Relaxed structures: Mn3Fe4

Films of Mn3Fe4 with (110) faces were cut to different thicknesses. Each has the bulk's composition, and bare surfaces. Indices refer to the conventional cell of the ordered crystal (C2/m). On the cubic axes of the simpler crystal in which Mn and Fe aren't told apart, (110) is of the type {431}. The in-plane lattice was held at the bulk's, and all atoms relaxed.

The (110) surface of Mn3Fe4 (C2/m), 3.8 Å film, spin-polarized, relaxed in PBEsol (doubtful):
7
Lattice="2.386 0.0001 0 -0.8786 8.2462 0 0 0 16.2572" pbc="T T F"
Fe 1.288 0.83 6.83
Mn 0.087 2.914 7.149
Fe 1.237 5.066 7.385
Mn 1.507 7.318 8.129
Fe 0.271 1.325 8.872
Mn 1.42 3.476 9.108
Fe 0.219 5.56 9.427

The (110) surface of Mn3Fe4 (C2/m), 7.6 Å film, spin-polarized, relaxed in PBEsol:
14
Lattice="2.386 0.0001 0 -0.8786 8.2462 0 0 0 20.0576" pbc="T T F"
Fe 1.446 0.675 6.618
Mn -0.159 2.889 7.136
Fe 0.721 5.119 7.576
Mn 1.513 7.305 8.114
Fe 0.738 1.286 8.706
Mn 1.59 3.502 9.196
Fe -0.049 5.749 9.745
Fe 0.678 7.959 10.313
Mn -0.083 1.96 10.862
Fe 0.769 4.176 11.352
Mn 1.502 6.404 11.944
Fe 0.786 0.344 12.482
Mn 1.666 2.574 12.922
Fe 0.062 4.787 13.44

The (110) surface of Mn3Fe4 (C2/m), 11.4 Å film, spin-polarized, relaxed in PBEsol (doubtful):
21
Lattice="2.386 0.0001 0 -0.8786 8.2462 0 0 0 23.8581" pbc="T T F"
Fe 1.426 0.689 6.576
Mn -0.157 2.882 7.172
Fe 0.753 5.1 7.603
Mn 1.57 7.308 8.061
Fe 0.805 1.273 8.699
Mn 1.478 3.528 9.258
Fe -0.052 5.747 9.744
Fe 0.748 7.947 10.279
Mn -0.026 1.977 10.85
Fe 0.676 4.197 11.426
Mn 1.507 6.39 11.929
Fe 0.831 0.338 12.432
Mn 1.533 2.557 13.008
Fe -0.119 4.833 13.579
Fe 0.681 7.034 14.114
Mn 0.029 1.006 14.6
Fe 0.702 3.261 15.159
Mn 1.444 5.473 15.797
Fe -0.125 7.68 16.255
Mn 1.665 1.652 16.686
Fe 0.081 3.845 17.282
